Relaxed structures: Ba2TiNbS6

Films of Ba2TiNbS6 with (10-10) faces were cut to different thicknesses. Each has the bulk's composition, and bare surfaces. The in-plane lattice was held at the bulk's, and all atoms relaxed.

Ba2TiNbS6 (P-3m1), relaxed in PBEsol (Quantum ESPRESSO):
{"group": "P-3m1", "cell": {"a": 6.725, "c": 5.68}, "sites": [["Ba", "2d", "1/3", "2/3", 0.7505], ["Nb", "1a", 0, 0, 0], ["S", "6i", 0.1704, 0.3407, 0.2533], ["Ti", "1b", 0, 0, 0.5]]}

The (10-10) surface of Ba2TiNbS6 (P-3m1), 5.8 Å film, relaxed in PBEsol (Quantum ESPRESSO):
10
Lattice="6.7249 0 0 0 5.6802 0 0 0 16.97" pbc="T T F"
S 3.362 4.235 6.524
Ba 0 4.262 6.92
S 1.643 1.433 7.433
S 5.082 1.433 7.433
Nb 3.362 0 8.485
Ti 3.362 2.84 8.485
S 1.643 4.247 9.537
S 5.082 4.247 9.537
Ba 0 1.419 10.05
S 3.362 1.446 10.446

The (10-10) surface of Ba2TiNbS6 (P-3m1), 11.7 Å film, relaxed in PBEsol (Quantum ESPRESSO):
20
Lattice="6.7249 0 0 0 5.6802 0 0 0 22.8081" pbc="T T F"
S 3.362 4.193 6.473
Ba 0 4.244 6.97
S 1.617 1.442 7.461
S 5.108 1.442 7.461
Nb 3.362 0.019 8.322
Ti 3.362 2.824 8.521
S 1.683 4.257 9.51
S 5.042 4.257 9.51
S 3.362 1.402 10.424
Ba 0 1.397 10.47
Ba 3.362 4.284 12.338
S 0 4.278 12.384
S 1.68 1.424 13.298
S 5.045 1.424 13.298
Ti 0 2.856 14.287
Nb 0 5.662 14.486
S 1.746 4.238 15.347
S 4.979 4.238 15.347
Ba 3.362 1.437 15.839
S 0 1.488 16.335

The (10-10) surface of Ba2TiNbS6 (P-3m1), 17.5 Å film, relaxed in PBEsol (Quantum ESPRESSO):
30
Lattice="6.7249 0 0 0 5.6802 0 0 0 28.6462" pbc="T T F"
S 3.362 4.185 6.478
Ba 0 4.245 6.975
S 1.618 1.452 7.468
S 5.107 1.452 7.468
Nb 3.362 0.02 8.303
Ti 3.362 2.827 8.557
S 1.686 4.269 9.513
S 5.039 4.269 9.513
S 3.362 1.394 10.431
Ba 0 1.402 10.477
S 0 4.24 12.339
Ba 3.362 4.272 12.38
S 1.719 1.439 13.325
S 5.005 1.439 13.325
Nb 0 0 14.323
Ti 0 2.84 14.323
S 1.719 4.241 15.321
S 5.005 4.241 15.321
S 0 1.44 16.307
Ba 3.362 1.408 16.266
Ba 0 4.278 18.17
S 3.362 4.286 18.215
S 1.686 1.411 19.133
S 5.039 1.411 19.133
Ti 3.362 2.853 20.089
Nb 3.362 5.66 20.343
S 1.618 4.229 21.178
S 5.107 4.229 21.178
Ba 0 1.435 21.671
S 3.362 1.495 22.169
